Relaxed structures: C20H18

Biaxial strain was applied to C20H18 in the (001) plane. Positive strain is tensile. The atoms and the rest of the lattice relaxed, so that the only stress is the imposed one.

C20H18 (C2), relaxed in r2SCAN+rVV10 (our DFT code):
{"group": "C2", "cell": {"a": 11.869, "b": 4.539, "c": 13.101, "beta": 110.54}, "sites": [["C", "4c", 0.0056, 0.6753, 0.8816], ["C", "4c", 0.0522, 0.8801, 0.9771], ["C", "4c", 0.1116, 0.6102, 0.145], ["C", "4c", 0.1156, 0.7525, 0.6521], ["C", "4c", 0.1372, 0.2626, 0.3005], ["C", "4c", 0.1637, 0.765, 0.0698], ["C", "4c", 0.1658, 0.5852, 0.5902], ["C", "4c", 0.186, 0.4305, 0.2362], ["C", "4c", 0.1891, 0.9226, 0.7379], ["C", "4c", 0.2102, 0.0927, 0.3859], ["H", "4c", 0.0192, 0.7498, 0.6344], ["H", "4c", 0.0407, 0.2631, 0.2825], ["H", "4c", 0.0624, 0.5989, 0.8379], ["H", "4c", 0.0685, 0.1, 0.9504], ["H", "4c", 0.1098, 0.4479, 0.524], ["H", "4c", 0.149, 0.0523, 0.7857], ["H", "4c", 0.1713, 0.9631, 0.4347], ["H", "4c", 0.2185, 0.6186, 0.0398], ["H", "4c", 0.2222, 0.9461, 0.1131]]}

C20H18 (C2), +1.2% biaxial strain in the (001) plane, relaxed in HSE06+D3 (VASP):
{"group": "C2", "cell": {"a": 12.104, "b": 4.622, "c": 13.178, "beta": 111.68}, "sites": [["C", "4c", 0.0021, 0.6766, 0.881], ["C", "4c", 0.0504, 0.8754, 0.9771], ["C", "4c", 0.1128, 0.6116, 0.1453], ["C", "4c", 0.1168, 0.7529, 0.652], ["C", "4c", 0.1402, 0.2664, 0.2994], ["C", "4c", 0.1617, 0.7612, 0.0693], ["C", "4c", 0.1655, 0.5868, 0.5915], ["C", "4c", 0.1875, 0.4329, 0.2364], ["C", "4c", 0.1896, 0.9234, 0.7371], ["C", "4c", 0.2126, 0.096, 0.384], ["H", "4c", 0.0218, 0.7492, 0.6336], ["H", "4c", 0.0452, 0.2675, 0.2807], ["H", "4c", 0.0566, 0.6035, 0.8367], ["H", "4c", 0.066, 0.0912, 0.9507], ["H", "4c", 0.11, 0.4485, 0.5263], ["H", "4c", 0.1505, 0.0524, 0.7836], ["H", "4c", 0.1746, 0.9666, 0.4315], ["H", "4c", 0.2138, 0.616, 0.0387], ["H", "4c", 0.2208, 0.9383, 0.112]]}

C20H18 (C2), +1.2% biaxial strain in the (001) plane, relaxed in rVV10 (our DFT code):
{"group": "C2", "cell": {"a": 11.959, "b": 4.455, "c": 13.442, "beta": 111.09}, "sites": [["C", "4c", 0.0046, 0.6782, 0.8821], ["C", "4c", 0.0523, 0.8812, 0.9779], ["C", "4c", 0.1126, 0.6095, 0.1448], ["C", "4c", 0.1143, 0.7499, 0.6506], ["C", "4c", 0.138, 0.2663, 0.3007], ["C", "4c", 0.1641, 0.7588, 0.0692], ["C", "4c", 0.1649, 0.5871, 0.5885], ["C", "4c", 0.1872, 0.4302, 0.2362], ["C", "4c", 0.1876, 0.9188, 0.7372], ["C", "4c", 0.2109, 0.0975, 0.3869], ["H", "4c", 0.0178, 0.7448, 0.6323], ["H", "4c", 0.0414, 0.2691, 0.2822], ["H", "4c", 0.0609, 0.606, 0.8382], ["H", "4c", 0.0697, 0.1075, 0.9536], ["H", "4c", 0.109, 0.4505, 0.5219], ["H", "4c", 0.147, 0.0459, 0.7847], ["H", "4c", 0.1715, 0.9712, 0.4355], ["H", "4c", 0.2164, 0.602, 0.0398], ["H", "4c", 0.2254, 0.942, 0.1104]]}

C20H18 (C2), +1.2% biaxial strain in the (001) plane, relaxed in r2SCAN+D3(BJ) (our DFT code):
{"group": "C2", "cell": {"a": 12.039, "b": 4.554, "c": 13.078, "beta": 111.25}, "sites": [["C", "4c", 0.0023, 0.6783, 0.8802], ["C", "4c", 0.0506, 0.8817, 0.9763], ["C", "4c", 0.1132, 0.612, 0.1453], ["C", "4c", 0.1148, 0.7514, 0.6522], ["C", "4c", 0.141, 0.2622, 0.3006], ["C", "4c", 0.1625, 0.7656, 0.0687], ["C", "4c", 0.1634, 0.5832, 0.5903], ["C", "4c", 0.1882, 0.4312, 0.2363], ["C", "4c", 0.1884, 0.9226, 0.738], ["C", "4c", 0.2141, 0.0909, 0.3859], ["H", "4c", 0.0196, 0.7486, 0.6344], ["H", "4c", 0.0457, 0.2626, 0.2825], ["H", "4c", 0.0569, 0.6033, 0.8353], ["H", "4c", 0.0663, 0.1006, 0.9495], ["H", "4c", 0.1075, 0.4448, 0.5244], ["H", "4c", 0.1495, 0.0529, 0.7857], ["H", "4c", 0.1763, 0.9603, 0.4344], ["H", "4c", 0.2151, 0.6191, 0.0376], ["H", "4c", 0.2215, 0.9452, 0.1118]]}

C20H18 (C2), +1.2% biaxial strain in the (001) plane, relaxed in r2SCAN+rVV10 (our DFT code):
{"group": "C2", "cell": {"a": 12.024, "b": 4.569, "c": 12.989, "beta": 111.29}, "sites": [["C", "4c", 0.0023, 0.6804, 0.8797], ["C", "4c", 0.0507, 0.8848, 0.9761], ["C", "4c", 0.1134, 0.614, 0.1458], ["C", "4c", 0.1144, 0.75, 0.6514], ["C", "4c", 0.1409, 0.2601, 0.3007], ["C", "4c", 0.1629, 0.7694, 0.0692], ["C", "4c", 0.1633, 0.5792, 0.5901], ["C", "4c", 0.188, 0.9234, 0.7371], ["C", "4c", 0.1883, 0.4315, 0.2368], ["C", "4c", 0.214, 0.0866, 0.3858], ["H", "4c", 0.0189, 0.7474, 0.6334], ["H", "4c", 0.0453, 0.2602, 0.2822], ["H", "4c", 0.0572, 0.6042, 0.8348], ["H", "4c", 0.0662, 0.1031, 0.9487], ["H", "4c", 0.1073, 0.439, 0.5243], ["H", "4c", 0.1489, 0.0557, 0.7845], ["H", "4c", 0.176, 0.954, 0.434], ["H", "4c", 0.216, 0.6246, 0.0378], ["H", "4c", 0.2217, 0.9488, 0.1131]]}

C20H18 (C2), +2.4% biaxial strain in the (001) plane, relaxed in HSE06+D3 (VASP):
{"group": "C2", "cell": {"a": 12.251, "b": 4.677, "c": 13.014, "beta": 111.93}, "sites": [["C", "4c", 0.0001, 0.678, 0.1209], ["C", "4c", 0.049, 0.8763, 0.9759], ["C", "4c", 0.1135, 0.6133, 0.1459], ["C", "4c", 0.1175, 0.7538, 0.6517], ["C", "4c", 0.1422, 0.2637, 0.2997], ["C", "4c", 0.1603, 0.764, 0.0686], ["C", "4c", 0.165, 0.5843, 0.5915], ["C", "4c", 0.1883, 0.4335, 0.2369], ["C", "4c", 0.1902, 0.9257, 0.7366], ["C", "4c", 0.2144, 0.0917, 0.384], ["H", "4c", 0.0236, 0.7517, 0.6332], ["H", "4c", 0.0483, 0.2633, 0.2809], ["H", "4c", 0.0527, 0.6045, 0.8337], ["H", "4c", 0.0637, 0.0893, 0.9484], ["H", "4c", 0.1096, 0.4449, 0.5265], ["H", "4c", 0.152, 0.057, 0.783], ["H", "4c", 0.1773, 0.9595, 0.4311], ["H", "4c", 0.2116, 0.6226, 0.0368], ["H", "4c", 0.2187, 0.9394, 0.112]]}

C20H18 (C2), +2.4% biaxial strain in the (001) plane, relaxed in rVV10 (our DFT code):
{"group": "C2", "cell": {"a": 12.104, "b": 4.508, "c": 13.26, "beta": 111.38}, "sites": [["C", "4c", 0.0021, 0.6815, 0.8801], ["C", "4c", 0.0509, 0.8843, 0.9767], ["C", "4c", 0.1135, 0.6125, 0.1455], ["C", "4c", 0.1148, 0.7485, 0.6506], ["C", "4c", 0.1405, 0.2634, 0.3012], ["C", "4c", 0.1628, 0.7636, 0.0685], ["C", "4c", 0.164, 0.5821, 0.5885], ["C", "4c", 0.1879, 0.9201, 0.737], ["C", "4c", 0.1883, 0.431, 0.2368], ["C", "4c", 0.2132, 0.0918, 0.3871], ["H", "4c", 0.0193, 0.7441, 0.6323], ["H", "4c", 0.045, 0.2654, 0.2828], ["H", "4c", 0.0566, 0.6087, 0.835], ["H", "4c", 0.0674, 0.1077, 0.9512], ["H", "4c", 0.1082, 0.4435, 0.5221], ["H", "4c", 0.1484, 0.0497, 0.7846], ["H", "4c", 0.1748, 0.9626, 0.4357], ["H", "4c", 0.2142, 0.6109, 0.0376], ["H", "4c", 0.2233, 0.945, 0.1104]]}

C20H18 (C2), +2.4% biaxial strain in the (001) plane, relaxed in r2SCAN+D3(BJ) (our DFT code):
{"group": "C2", "cell": {"a": 12.185, "b": 4.608, "c": 12.931, "beta": 111.67}, "sites": [["C", "4c", 0.0002, 0.6808, 0.8786], ["C", "4c", 0.0494, 0.8837, 0.9754], ["C", "4c", 0.1139, 0.6145, 0.146], ["C", "4c", 0.1157, 0.7503, 0.6516], ["C", "4c", 0.1427, 0.2604, 0.3009], ["C", "4c", 0.1613, 0.7692, 0.0685], ["C", "4c", 0.1633, 0.5793, 0.5901], ["C", "4c", 0.1888, 0.432, 0.237], ["C", "4c", 0.189, 0.9237, 0.7372], ["C", "4c", 0.2155, 0.0865, 0.3859], ["H", "4c", 0.0215, 0.7481, 0.6335], ["H", "4c", 0.0485, 0.2602, 0.2825], ["H", "4c", 0.0534, 0.6054, 0.8329], ["H", "4c", 0.0642, 0.0998, 0.9476], ["H", "4c", 0.1075, 0.4394, 0.5245], ["H", "4c", 0.1509, 0.0559, 0.7846], ["H", "4c", 0.1785, 0.9536, 0.434], ["H", "4c", 0.2131, 0.6265, 0.0363], ["H", "4c", 0.2197, 0.947, 0.1125]]}

C20H18 (C2), +2.4% biaxial strain in the (001) plane, relaxed in r2SCAN+rVV10 (our DFT code):
{"group": "C2", "cell": {"a": 12.169, "b": 4.623, "c": 12.845, "beta": 111.68}, "sites": [["C", "4c", 0.0003, 0.683, 0.8781], ["C", "4c", 0.0495, 0.8867, 0.9752], ["C", "4c", 0.1139, 0.6164, 0.1465], ["C", "4c", 0.1156, 0.7494, 0.6507], ["C", "4c", 0.1422, 0.258, 0.3007], ["C", "4c", 0.1616, 0.7725, 0.069], ["C", "4c", 0.1636, 0.5758, 0.59], ["C", "4c", 0.1887, 0.4322, 0.2374], ["C", "4c", 0.1888, 0.9247, 0.7362], ["C", "4c", 0.2149, 0.0823, 0.3855], ["H", "4c", 0.0211, 0.7478, 0.6322], ["H", "4c", 0.0476, 0.2572, 0.2817], ["H", "4c", 0.0538, 0.6068, 0.8323], ["H", "4c", 0.0642, 0.1022, 0.947], ["H", "4c", 0.1079, 0.4342, 0.5244], ["H", "4c", 0.1505, 0.0591, 0.7832], ["H", "4c", 0.1776, 0.9471, 0.4331], ["H", "4c", 0.2138, 0.6312, 0.0364], ["H", "4c", 0.2199, 0.9499, 0.1138]]}

C20H18 (C2), +3.6% biaxial strain in the (001) plane, relaxed in HSE06+D3 (VASP):
{"group": "C2", "cell": {"a": 12.395, "b": 4.732, "c": 12.879, "beta": 112.3}, "sites": [["C", "4c", 0.0018, 0.6794, 0.1223], ["C", "4c", 0.0479, 0.877, 0.9752], ["C", "4c", 0.1139, 0.6149, 0.1467], ["C", "4c", 0.1186, 0.7541, 0.651], ["C", "4c", 0.1436, 0.2618, 0.3], ["C", "4c", 0.1591, 0.7664, 0.0685], ["C", "4c", 0.1651, 0.5823, 0.5912], ["C", "4c", 0.1886, 0.434, 0.2376], ["C", "4c", 0.1912, 0.9271, 0.7357], ["C", "4c", 0.2156, 0.0884, 0.3841], ["H", "4c", 0.0257, 0.7531, 0.6322], ["H", "4c", 0.0498, 0.6055, 0.8315], ["H", "4c", 0.0506, 0.2602, 0.2809], ["H", "4c", 0.0619, 0.0872, 0.9468], ["H", "4c", 0.1098, 0.4422, 0.5263], ["H", "4c", 0.1538, 0.0602, 0.7818], ["H", "4c", 0.1793, 0.9543, 0.4308], ["H", "4c", 0.2097, 0.6284, 0.0358], ["H", "4c", 0.2167, 0.9401, 0.1128]]}

C20H18 (C2), +3.6% biaxial strain in the (001) plane, relaxed in rVV10 (our DFT code):
{"group": "C2", "cell": {"a": 12.248, "b": 4.561, "c": 13.086, "beta": 111.64}, "sites": [["C", "4c", 0.0005, 0.6835, 0.1219], ["C", "4c", 0.0494, 0.886, 0.9754], ["C", "4c", 0.1145, 0.6147, 0.146], ["C", "4c", 0.115, 0.7488, 0.6506], ["C", "4c", 0.1431, 0.2605, 0.3015], ["C", "4c", 0.1615, 0.7672, 0.0675], ["C", "4c", 0.1629, 0.5788, 0.5886], ["C", "4c", 0.1881, 0.9222, 0.7368], ["C", "4c", 0.1895, 0.4316, 0.2372], ["C", "4c", 0.2157, 0.0867, 0.3872], ["H", "4c", 0.0205, 0.7459, 0.6323], ["H", "4c", 0.0486, 0.2609, 0.2831], ["H", "4c", 0.0523, 0.6102, 0.8316], ["H", "4c", 0.0649, 0.1065, 0.9488], ["H", "4c", 0.1071, 0.4388, 0.5224], ["H", "4c", 0.1496, 0.0542, 0.7844], ["H", "4c", 0.1783, 0.9544, 0.4355], ["H", "4c", 0.212, 0.6184, 0.0352], ["H", "4c", 0.2213, 0.947, 0.1101]]}

C20H18 (C2), +3.6% biaxial strain in the (001) plane, relaxed in r2SCAN+D3(BJ) (our DFT code):
{"group": "C2", "cell": {"a": 12.328, "b": 4.662, "c": 12.789, "beta": 112.09}, "sites": [["C", "4c", 0.0019, 0.6828, 0.1231], ["C", "4c", 0.0481, 0.885, 0.9745], ["C", "4c", 0.1146, 0.6165, 0.1468], ["C", "4c", 0.1163, 0.7501, 0.6509], ["C", "4c", 0.1446, 0.2585, 0.3012], ["C", "4c", 0.1601, 0.7721, 0.0682], ["C", "4c", 0.1629, 0.5764, 0.5899], ["C", "4c", 0.1894, 0.9251, 0.7363], ["C", "4c", 0.1896, 0.4327, 0.2377], ["C", "4c", 0.2171, 0.0827, 0.3859], ["H", "4c", 0.023, 0.7488, 0.6325], ["H", "4c", 0.0498, 0.6072, 0.8302], ["H", "4c", 0.0512, 0.2576, 0.2825], ["H", "4c", 0.0621, 0.0982, 0.9458], ["H", "4c", 0.1072, 0.4351, 0.5245], ["H", "4c", 0.1521, 0.0593, 0.7834], ["H", "4c", 0.1808, 0.9476, 0.4334], ["H", "4c", 0.211, 0.6328, 0.0349], ["H", "4c", 0.2179, 0.948, 0.113]]}

C20H18 (C2), +3.6% biaxial strain in the (001) plane, relaxed in r2SCAN+rVV10 (our DFT code):
{"group": "C2", "cell": {"a": 12.313, "b": 4.677, "c": 12.703, "beta": 112.07}, "sites": [["C", "4c", 0.0018, 0.6848, 0.1236], ["C", "4c", 0.0482, 0.8876, 0.9743], ["C", "4c", 0.1146, 0.6182, 0.1473], ["C", "4c", 0.1164, 0.7494, 0.6501], ["C", "4c", 0.144, 0.2563, 0.3009], ["C", "4c", 0.1604, 0.7749, 0.0686], ["C", "4c", 0.1634, 0.5734, 0.5898], ["C", "4c", 0.1893, 0.9261, 0.7354], ["C", "4c", 0.1894, 0.4329, 0.238], ["C", "4c", 0.2164, 0.0789, 0.3855], ["H", "4c", 0.0228, 0.7487, 0.6312], ["H", "4c", 0.0502, 0.6084, 0.8296], ["H", "4c", 0.0503, 0.2547, 0.2817], ["H", "4c", 0.0621, 0.1003, 0.9451], ["H", "4c", 0.1077, 0.4307, 0.5244], ["H", "4c", 0.1518, 0.0621, 0.7821], ["H", "4c", 0.1798, 0.9417, 0.4326], ["H", "4c", 0.2116, 0.6369, 0.0348], ["H", "4c", 0.2181, 0.9504, 0.1142]]}

C20H18 (C2), +3.6% biaxial strain in the (001) plane, other dimensions held, relaxed in HSE06+D3 (VASP):
{"group": "C2", "cell": {"a": 12.397, "b": 4.732, "c": 13.403, "beta": 111.87}, "sites": [["C", "4c", 0.0006, 0.6712, 0.882], ["C", "4c", 0.0488, 0.8639, 0.9771], ["C", "4c", 0.1115, 0.6061, 0.143], ["C", "4c", 0.1231, 0.7575, 0.6568], ["C", "4c", 0.1395, 0.2724, 0.2959], ["C", "4c", 0.1582, 0.7509, 0.0673], ["C", "4c", 0.1701, 0.6003, 0.5956], ["C", "4c", 0.1851, 0.4319, 0.2328], ["C", "4c", 0.1949, 0.9208, 0.7416], ["C", "4c", 0.2107, 0.1093, 0.3804], ["H", "4c", 0.0303, 0.7529, 0.639], ["H", "4c", 0.0467, 0.274, 0.2779], ["H", "4c", 0.0531, 0.6019, 0.8376], ["H", "4c", 0.0642, 0.075, 0.9514], ["H", "4c", 0.1152, 0.4688, 0.5302], ["H", "4c", 0.1569, 0.0427, 0.7887], ["H", "4c", 0.1739, 0.9858, 0.428], ["H", "4c", 0.2081, 0.608, 0.0366], ["H", "4c", 0.2168, 0.9231, 0.1089]]}

C20H18 (C2), +3.6% biaxial strain in the (001) plane, other dimensions held, relaxed in rVV10 (our DFT code):
{"group": "C2", "cell": {"a": 12.249, "b": 4.561, "c": 13.666, "beta": 111.66}, "sites": [["C", "4c", 0.0031, 0.6742, 0.8831], ["C", "4c", 0.0509, 0.871, 0.9781], ["C", "4c", 0.1115, 0.605, 0.1433], ["C", "4c", 0.1198, 0.7537, 0.6534], ["C", "4c", 0.1377, 0.2718, 0.2978], ["C", "4c", 0.161, 0.7496, 0.0683], ["C", "4c", 0.1688, 0.5982, 0.5914], ["C", "4c", 0.1853, 0.4298, 0.2339], ["C", "4c", 0.1921, 0.9168, 0.7397], ["C", "4c", 0.2095, 0.1089, 0.3837], ["H", "4c", 0.0253, 0.748, 0.635], ["H", "4c", 0.0431, 0.2748, 0.2791], ["H", "4c", 0.0575, 0.606, 0.8394], ["H", "4c", 0.0681, 0.0924, 0.9547], ["H", "4c", 0.1135, 0.4672, 0.5248], ["H", "4c", 0.1525, 0.0384, 0.7869], ["H", "4c", 0.1712, 0.9872, 0.4319], ["H", "4c", 0.2112, 0.5954, 0.039], ["H", "4c", 0.2218, 0.9279, 0.1089]]}

C20H18 (C2), +3.6% biaxial strain in the (001) plane, other dimensions held, relaxed in r2SCAN+D3(BJ) (our DFT code):
{"group": "C2", "cell": {"a": 12.33, "b": 4.662, "c": 13.294, "beta": 111.39}, "sites": [["C", "4c", 0.0013, 0.6729, 0.8815], ["C", "4c", 0.0492, 0.8704, 0.9765], ["C", "4c", 0.1114, 0.6069, 0.1432], ["C", "4c", 0.122, 0.7566, 0.6564], ["C", "4c", 0.1394, 0.2671, 0.297], ["C", "4c", 0.159, 0.7562, 0.0672], ["C", "4c", 0.1691, 0.5953, 0.5944], ["C", "4c", 0.1851, 0.4306, 0.2331], ["C", "4c", 0.1942, 0.9216, 0.7417], ["C", "4c", 0.2111, 0.1022, 0.3819], ["H", "4c", 0.029, 0.7538, 0.6388], ["H", "4c", 0.0463, 0.2669, 0.279], ["H", "4c", 0.0543, 0.6016, 0.8367], ["H", "4c", 0.0647, 0.0845, 0.9503], ["H", "4c", 0.1139, 0.463, 0.5287], ["H", "4c", 0.1563, 0.0469, 0.7891], ["H", "4c", 0.1743, 0.9758, 0.43], ["H", "4c", 0.2098, 0.6126, 0.0363], ["H", "4c", 0.217, 0.9315, 0.1094]]}

C20H18 (C2), +3.6% biaxial strain in the (001) plane, other dimensions held, relaxed in r2SCAN+rVV10 (our DFT code):
{"group": "C2", "cell": {"a": 12.315, "b": 4.677, "c": 13.225, "beta": 111.46}, "sites": [["C", "4c", 0.0013, 0.674, 0.881], ["C", "4c", 0.0493, 0.8719, 0.9763], ["C", "4c", 0.1116, 0.608, 0.1438], ["C", "4c", 0.1214, 0.756, 0.6554], ["C", "4c", 0.1395, 0.2661, 0.2976], ["C", "4c", 0.1593, 0.758, 0.0677], ["C", "4c", 0.1686, 0.5932, 0.5936], ["C", "4c", 0.1854, 0.4308, 0.2338], ["C", "4c", 0.1936, 0.9221, 0.7407], ["C", "4c", 0.2114, 0.1, 0.3825], ["H", "4c", 0.028, 0.7533, 0.6377], ["H", "4c", 0.0462, 0.266, 0.2794], ["H", "4c", 0.0545, 0.602, 0.8361], ["H", "4c", 0.0647, 0.0855, 0.9498], ["H", "4c", 0.1133, 0.4599, 0.5278], ["H", "4c", 0.1556, 0.0485, 0.7881], ["H", "4c", 0.1745, 0.9728, 0.4306], ["H", "4c", 0.2105, 0.6154, 0.0366], ["H", "4c", 0.2174, 0.933, 0.1105]]}
